Computed properties of ZnCd3Hg6S4Te6 (Pm)

This crystal was modelled from Cd2Hg3S2Te3 (R3m; itself made from HgTe by substitution) by replacing 25% of the Cd by Zn in an ordered pattern.

Method
The geometry is from r2SCAN (VASP, 450 eV cutoff) under symmetry constraints. Values from PBEsol (VASP) and the machine-learned potential PET-OMat-S+D3(BJ) follow a separate relaxation.

Computing times, on virtual CPUs of a shared AMD EPYC server
Method | k-points | One run
r2SCAN (VASP) | 5×3×1 | 6.7 min on 4 CPUs
PBEsol (VASP) | 5×3×1 | 6.1 min on 1 CPU
HSE06 (VASP) | 3×2×1 | 2.6 min on 16 CPUs
PET-OMat-S+D3(BJ) | n/a | under 1 s on 1 CPU
One run is the wall time to compute the 20-atom cell from scratch, at fixed geometry with those k-points, plus any analysis of its bands, orbitals and charges, which differs between methods.

The formation energy's elemental references include the S8 molecule.

Properties
Method | Formation energy (eV/atom) | Volume per atom (Å³)
r2SCAN | −0.365 | 30.68
PBEsol | −0.272 | 29.88
PET-OMat-S+D3(BJ) | −0.263 | 30.32

It has no band gap in r2SCAN.

Stability
At 0 K, PET-OMat-S+D3(BJ) finds a vibration that is very soft or unstable. Its r2SCAN energy of mixing from Cd2Hg3S2Te3 and Zn2Hg3S2Te3 in the R3m structure is −9 meV/atom.

Structure
The crystal is monoclinic (Pm). Its primitive cell in POSCAR format:
ZnCd3Hg6S4Te6
1.0
-2.2138 -3.8343 0
-6.6499 3.8393 0.0039
2.2246 -1.2844 -18.0495
S Zn Cd Te Hg
4 1 3 6 6
Direct
0 0.948 0.8466
0.5 0.4463 0.8379
0.5 0.0534 0.6655
0 0.5558 0.6624
0 0.9925 0.9752
0.5 0.4947 0.9787
0.5 0.1005 0.8066
0 0.6024 0.8035
0.5 0.6592 0.4658
0 0.1514 0.469
0 0.7492 0.245
0.5 0.2488 0.2531
0 0.3284 0.0327
0.5 0.8585 0.0271
0.5 0.7092 0.6239
0 0.2084 0.6271
0 0.8 0.3999
0.5 0.303 0.4094
0 0.3903 0.1883
0.5 0.9001 0.1824